Relaxed structures: Cs2HfCl6

In Cs2HfCl6, every Cs atom was replaced by K or Rb. Each began in the structure of Cs2HfCl6, and the atoms and the lattice relaxed within its symmetry.

K2HfCl6 (Fm-3m), unstable to distortion according to a learned potential, relaxed in PBE (VASP):
{"group": "Fm-3m", "cell": {"a": 10.224}, "sites": [["Cl", "24e", 0, 0, 0.2402], ["Hf", "4a", 0, 0, 0], ["K", "8c", 0.25, 0.25, 0.25]]}

Rb2HfCl6 (Fm-3m), relaxed in PBE (VASP):
{"group": "Fm-3m", "cell": {"a": 10.414}, "sites": [["Cl", "24e", 0, 0, 0.2362], ["Hf", "4a", 0, 0, 0], ["Rb", "8c", 0.25, 0.25, 0.25]]}

Rb2HfCl6 (Fm-3m), held on the lattice of Cs2HfCl6, relaxed in PBE (VASP):
{"group": "Fm-3m", "cell": {"a": 10.725}, "sites": [["Cl", "24e", 0, 0, 0.23], ["Hf", "4a", 0, 0, 0], ["Rb", "8c", 0.25, 0.25, 0.25]]}
